Relaxed structures: Pb2TiSnO6

One point defect at a time was put into Pb2TiSnO6: O vacancy (site 2 of 3); Pb vacancy. The perfect cell has 30 atoms. Its lattice was held, and the atoms relaxed.

A neutral O vacancy (site 2 of 3) in Pb2TiSnO6 (I4mm), 30-atom cell, relaxed in PBEsol (VASP):
29
Lattice="-5.6571 0 0 0 -5.6571 0 -2.8286 2.8286 12.1273" pbc="T T T"
O -2.829 -2.829 0.24
O -5.657 0 0.25
Ti -5.657 0 2.014
Sn -2.829 -2.829 2.196
O -4.31 -4.31 2.455
O -1.348 -4.31 2.455
O -4.31 -1.348 2.455
O -1.348 -1.348 2.455
Pb -5.657 -2.829 3.982
Pb -2.829 0 3.982
O -2.829 -2.829 4.279
Sn -5.657 0 5.706
Ti -2.829 -2.829 6.167
O -7.103 -1.446 6.355
O -4.211 -1.446 6.355
O -7.103 1.446 6.355
O -4.211 1.446 6.355
Pb -5.657 -2.829 7.863
Pb -2.829 0 7.863
O -2.829 -2.829 8.184
O -5.657 0 8.386
Ti -5.657 0 10.139
Sn -2.829 -2.829 10.151
O -7.048 -1.391 10.46
O -4.266 -1.391 10.46
O -7.048 1.391 10.46
O -4.266 1.391 10.46
Pb -5.657 -2.829 11.968
Pb -2.829 0 11.968

A neutral Pb vacancy in Pb2TiSnO6 (I4mm), 30-atom cell, spin-polarized, relaxed in PBEsol (VASP):
29
Lattice="-5.6571 0 0 0 -5.6571 0 -2.8286 2.8286 12.1273" pbc="T T T"
O -2.829 -2.829 0.059
O -5.657 0 0.233
Pb -2.829 0 0.466
Sn -2.829 -2.829 2.138
Ti -5.657 0 2.134
O -4.212 -4.341 2.167
O -1.445 -4.341 2.167
O -4.212 -1.316 2.167
O -1.445 -1.316 2.167
O -5.657 0 4.119
O -2.829 -2.829 4.185
Pb -2.829 0 4.292
Pb -5.657 -2.829 4.357
O -4.21 -4.196 6.054
O -1.448 -4.196 6.054
O -4.21 -1.461 6.054
O -1.448 -1.461 6.054
Sn -5.657 0 6.216
Ti -2.829 -2.829 6.267
O -2.829 -2.829 8.141
O -5.657 0 8.221
Pb -5.657 -2.829 8.515
Pb -2.829 0 8.55
O -7.024 -1.4 10.082
O -4.29 -1.4 10.082
O -7.024 1.4 10.082
O -4.29 1.4 10.082
Sn -2.829 -2.829 10.361
Ti -5.657 0 10.388
